Crystal record: Be15Hf6Co8 (Fm-3m)

The starting structure is Materials Project mp-1212451.

VASP relaxed the atoms and the lattice in PBE, with PBE PAW potentials (Be, Co, Hf_pv), a 520 eV cutoff, Gaussian smearing of 0.1 eV and 4×4×4 k-points along the computed cell's own vectors. The spins are collinear and spin–orbit coupling is left out, so no moment has an orbital part. An atom's moment is the part within a sphere round it, so the atoms' moments needn't add up to the cell's.

Computing times, on virtual CPUs of a shared server
Method | k-points | Work | Runs | Total CPU time
PBE (VASP) | 4×4×4 | 1 cell of 29 atoms, relaxed | 4 | 2 h
A total includes any relaxation, mostly from another method's geometry, and further runs for band edges, spin states, other properties or references, whose cells and meshes can differ.

The PBE formation energy is against the pure elements, each relaxed by the same method, and has no fitted corrections. In a test on known compounds, such values lay typically 0.05 eV per atom from measured enthalpies, and over 0.18 in one case of ten. It doesn't show whether the crystal is stable against other compounds.

Property | Method and value
Net spin moment of the 29-atom cell | PBE gives 0.00 μB
Formation energy | PBE gives −0.335 eV/atom
Volume | PBE gives 11.25 Å³ per atom

In PBE the state given has no atom with a moment of 0.1 μB or more, and no gap or one of under 0.1 eV. Its spins started with sizes of 2.5 μB on Co. The crystal was first relaxed from a start with parallel spins, and two other patterns of signs were then tried at that geometry. Both ended with much the same moments as the first. An order that wasn't tried may lie lower. The relaxation kept the symmetry of the atoms and their starting spins. Any distortions of under 0.02 Å were then averaged out.

The crystal is cubic (Fm-3m). Its 29-atom cell in JSON:
{"lattice_angstrom": [[0.0, 5.4638, 5.4638], [5.4638, 0.0, 5.4638], [5.4638, 5.4638, 0.0]], "species": ["Be", "Be", "Be", "Be", "Be", "Be", "Be", "Be", "Be", "Be", "Be", "Be", "Be", "Be", "Be", "Co", "Co", "Co", "Co", "Co", "Co", "Co", "Co", "Hf", "Hf", "Hf", "Hf", "Hf", "Hf"], "fractional": [[0.8218, 0.8218, 0.8218], [0.1782, 0.1782, 0.1782], [0.8218, 0.8218, 0.5346], [0.8218, 0.5346, 0.8218], [0.1782, 0.1782, 0.4654], [0.1782, 0.4654, 0.1782], [0.5346, 0.8218, 0.8218], [0.4654, 0.1782, 0.1782], [0.0, 0.5, 0.5], [0.5, 0.0, 0.0], [0.5, 0.0, 0.5], [0.0, 0.5, 0.0], [0.5, 0.5, 0.0], [0.0, 0.0, 0.5], [0.5, 0.5, 0.5], [0.6249, 0.6249, 0.6249], [0.3751, 0.3751, 0.3751], [0.6249, 0.6249, 0.1254], [0.6249, 0.1254, 0.6249], [0.3751, 0.3751, 0.8746], [0.3751, 0.8746, 0.3751], [0.1254, 0.6249, 0.6249], [0.8746, 0.3751, 0.3751], [0.2118, 0.7882, 0.7882], [0.7882, 0.2118, 0.2118], [0.7882, 0.2118, 0.7882], [0.2118, 0.7882, 0.2118], [0.7882, 0.7882, 0.2118], [0.2118, 0.2118, 0.7882]]}

Spin moments in μB, in the same order of atoms:
PBE: 0.00 0.00 0.00 0.00 0.00 0.00 0.00 0.00 0.00 0.00 0.00 0.00 0.00 0.00 0.00 0.00 0.00 0.00 0.00 0.00 0.00 0.00 0.00 0.00 0.00 0.00 0.00 0.00 0.00